Relaxed structures: ZrB2

The outermost plane of Zr on both faces of a (11-20) film of ZrB2 was replaced by Sc, Ti or Hf. The film has 15 atoms in its cell. They relaxed, at the in-plane lattice that an earlier step gave it.

A (11-20) film of ZrB2, about 8 Å thick, relaxed in PBEsol (GPAW):
15
Lattice="3.5054 0 0 0 5.4656 0 0 0 19.313" pbc="T T F"
Zr 0 2.733 6.436
B 1.753 0.859 6.596
B 1.753 4.607 6.596
Zr 0 0 8.032
B 1.753 1.838 8.056
B 1.753 3.628 8.056
B 1.753 0.914 9.656
Zr 0 2.733 9.656
B 1.753 4.552 9.656
Zr 0 0 11.281
B 1.753 1.838 11.257
B 1.753 3.628 11.257
B 1.753 0.859 12.717
B 1.753 4.607 12.717
Zr 0 2.733 12.877

A (11-20) film of ZrB2, about 8 Å thick, with Sc for the outermost Zr, relaxed in PBEsol (GPAW):
15
Lattice="3.5054 0 0 0 5.4656 0 0 0 19.4469" pbc="T T F"
Sc 0 2.733 6.494
B 1.753 0.828 6.706
B 1.753 4.638 6.706
Zr 0 0 8.121
B 1.753 1.84 8.121
B 1.753 3.625 8.121
B 1.753 0.918 9.723
Zr 0 2.733 9.723
B 1.753 4.548 9.723
Zr 0 0 11.326
B 1.753 1.84 11.326
B 1.753 3.625 11.326
B 1.753 0.828 12.74
B 1.753 4.638 12.74
Sc 0 2.733 12.953

A (11-20) film of ZrB2, about 8 Å thick, with Ti for the outermost Zr, relaxed in PBEsol (GPAW):
15
Lattice="3.5054 0 0 0 5.4656 0 0 0 19.4469" pbc="T T F"
B 1.753 0.859 6.684
Ti 0 2.733 6.727
B 1.753 4.606 6.684
Zr 0 0 8.09
B 1.753 1.842 8.117
B 1.753 3.624 8.117
B 1.753 0.911 9.723
Zr 0 2.733 9.723
B 1.753 4.555 9.723
B 1.753 1.842 11.329
B 1.753 3.624 11.329
Zr 0 0 11.357
Ti 0 2.733 12.72
B 1.753 0.859 12.763
B 1.753 4.606 12.763

A (11-20) film of ZrB2, about 8 Å thick, with Hf for the outermost Zr, relaxed in PBEsol (GPAW):
15
Lattice="3.5054 0 0 0 5.4656 0 0 0 19.4469" pbc="T T F"
Hf 0 2.733 6.534
B 1.753 0.869 6.651
B 1.753 4.596 6.651
Zr 0 0 8.091
B 1.753 1.836 8.124
B 1.753 3.63 8.124
B 1.753 0.911 9.723
Zr 0 2.733 9.723
B 1.753 4.554 9.723
B 1.753 1.836 11.323
B 1.753 3.63 11.323
Zr 0 0 11.356
B 1.753 0.869 12.796
B 1.753 4.596 12.796
Hf 0 2.733 12.913
